Relaxed structures: W7Mo5

Films of W7Mo5 with (100) faces were cut to different thicknesses. Each has the bulk's composition, and bare surfaces. Indices refer to the conventional cell of the ordered crystal (C2/m). On the cubic axes of the simpler crystal in which Mo and W aren't told apart, (100) is of the type {110}. The in-plane lattice was held at the bulk's, and all atoms relaxed.

W7Mo5 (C2/m), relaxed in PBEsol:
{"group": "C2/m", "cell": {"a": 13.345, "b": 3.143, "c": 8.888, "beta": 90.02}, "sites": [["Mo", "2c", 0, 0, 0.5], ["Mo", "4i", 0.1667, 0, 0.7503], ["Mo", "4i", 0.1668, 0.5, 0.9999], ["W", "2a", 0, 0, 0], ["W", "4i", 0.0001, 0.5, 0.7498], ["W", "4i", 0.1666, 0.5, 0.5004], ["W", "4i", 0.1668, 0, 0.2495]]}

The (100) surface of W7Mo5 (C2/m), 6.7 Å film, relaxed in r2SCAN:
12
Lattice="3.1606 0 0 0 8.9386 0 0 0 17.4516" pbc="T T F"
Mo 1.58 2.245 6.553
W 0 4.478 6.57
W 1.58 6.699 6.577
Mo 0 8.921 6.574
W 0 2.235 8.702
Mo 1.58 4.467 8.726
W 0 6.698 8.749
W 1.58 8.936 8.726
Mo 0 0.012 10.878
W 1.58 2.235 10.874
W 0 4.456 10.882
Mo 1.58 6.689 10.899

The (100) surface of W7Mo5 (C2/m), 6.7 Å film, relaxed in PBEsol:
12
Lattice="3.1435 0 0 0 8.8882 0 0 0 17.4516" pbc="T T F"
Mo 1.572 2.232 6.565
W 0 4.449 6.576
W 1.572 6.661 6.585
Mo 0 8.874 6.585
W 0 2.224 8.705
Mo 1.572 4.442 8.726
W 0 6.66 8.747
W 1.572 8.886 8.726
Mo 0 0.009 10.866
W 1.572 2.222 10.867
W 0 4.435 10.876
Mo 1.572 6.651 10.887

The (100) surface of W7Mo5 (C2/m), 13.3 Å film, relaxed in r2SCAN:
24
Lattice="3.1606 0 0 0 8.9386 0 0 0 24.1241" pbc="T T F"
Mo 1.58 2.247 6.546
W 0 4.472 6.567
W 1.58 6.693 6.563
Mo 0 8.927 6.562
W 0 2.234 8.687
Mo 1.58 4.465 8.707
W 0 6.699 8.708
W 1.58 8.937 8.69
W 1.58 2.228 10.942
W 0 4.467 10.944
Mo 1.58 6.702 10.945
Mo 0 8.936 10.943
Mo 0 2.229 13.179
W 1.58 4.464 13.18
W 0 6.703 13.182
Mo 1.58 8.934 13.181
W 1.58 2.232 15.416
Mo 0 4.466 15.417
W 1.58 6.698 15.437
W 0 8.932 15.434
Mo 1.58 0.004 17.562
W 0 2.238 17.561
W 1.58 4.459 17.557
Mo 0 6.684 17.578

The (100) surface of W7Mo5 (C2/m), 13.3 Å film, relaxed in PBEsol:
24
Lattice="3.1435 0 0 0 8.8882 0 0 0 24.1241" pbc="T T F"
Mo 1.572 2.232 6.579
W 0 4.444 6.595
W 1.572 6.656 6.589
Mo 0 8.878 6.595
W 0 2.221 8.706
Mo 1.572 4.441 8.724
W 0 6.661 8.726
W 1.572 8.886 8.711
W 1.572 2.215 10.949
W 0 4.443 10.949
Mo 0 8.885 10.95
Mo 1.572 6.664 10.951
Mo 0 2.216 13.173
W 1.572 4.438 13.175
W 0 6.666 13.175
Mo 1.572 8.884 13.174
W 1.572 2.219 15.398
Mo 0 4.44 15.4
W 1.572 6.66 15.418
W 0 8.883 15.413
Mo 1.572 0.002 17.529
W 0 2.224 17.535
W 1.572 4.437 17.53
Mo 0 6.649 17.545

The (100) surface of W7Mo5 (C2/m), 20.0 Å film, relaxed in r2SCAN:
36
Lattice="3.1606 0 0 0 8.9386 0 0 0 30.7966" pbc="T T F"
Mo 1.58 2.245 6.527
W 0 4.471 6.547
W 1.58 6.694 6.543
Mo 0 8.927 6.541
W 0 2.233 8.67
Mo 1.58 4.465 8.689
W 0 6.699 8.69
W 1.58 8.937 8.674
W 1.58 2.227 10.926
W 0 4.467 10.93
Mo 1.58 6.702 10.928
Mo 0 8.935 10.925
Mo 0 2.228 13.164
W 1.58 4.461 13.165
W 0 6.703 13.164
Mo 1.58 8.935 13.163
W 1.58 2.232 15.396
Mo 0 4.464 15.398
W 1.58 6.697 15.401
W 0 8.934 15.398
W 0 2.226 17.632
W 1.58 4.467 17.632
Mo 0 6.7 17.633
Mo 1.58 8.932 17.634
Mo 1.58 2.227 19.868
W 0 4.462 19.867
W 1.58 6.702 19.871
Mo 0 8.932 19.872
W 0 2.23 22.107
Mo 1.58 4.464 22.108
W 0 6.695 22.126
W 1.58 8.93 22.122
W 0 4.458 24.25
Mo 0 0.002 24.255
W 1.58 2.235 24.254
Mo 1.58 6.684 24.269

The (100) surface of W7Mo5 (C2/m), 20.0 Å film, relaxed in PBEsol:
36
Lattice="3.1435 0 0 0 8.8882 0 0 0 30.7966" pbc="T T F"
Mo 1.572 2.229 6.575
W 0 4.444 6.59
W 1.572 6.658 6.584
Mo 0 8.878 6.589
W 0 2.22 8.707
Mo 1.572 4.44 8.724
W 0 6.661 8.725
W 1.572 8.886 8.713
W 1.572 2.213 10.95
Mo 0 8.884 10.948
W 0 4.442 10.952
Mo 1.572 6.664 10.952
Mo 0 2.214 13.174
W 1.572 4.436 13.176
W 0 6.666 13.174
Mo 1.572 8.884 13.172
W 1.572 2.218 15.395
Mo 0 4.439 15.398
W 1.572 6.66 15.401
W 0 8.883 15.398
W 0 2.212 17.622
W 1.572 4.442 17.621
Mo 0 6.664 17.623
Mo 1.572 8.882 17.624
Mo 1.572 2.214 19.845
W 0 4.436 19.844
W 1.572 6.665 19.847
Mo 0 8.883 19.848
W 0 2.218 22.071
Mo 1.572 4.438 22.073
W 0 6.658 22.09
W 1.572 8.881 22.084
Mo 0 0 24.208
W 1.572 2.22 24.213
W 0 4.435 24.207
Mo 1.572 6.649 24.222
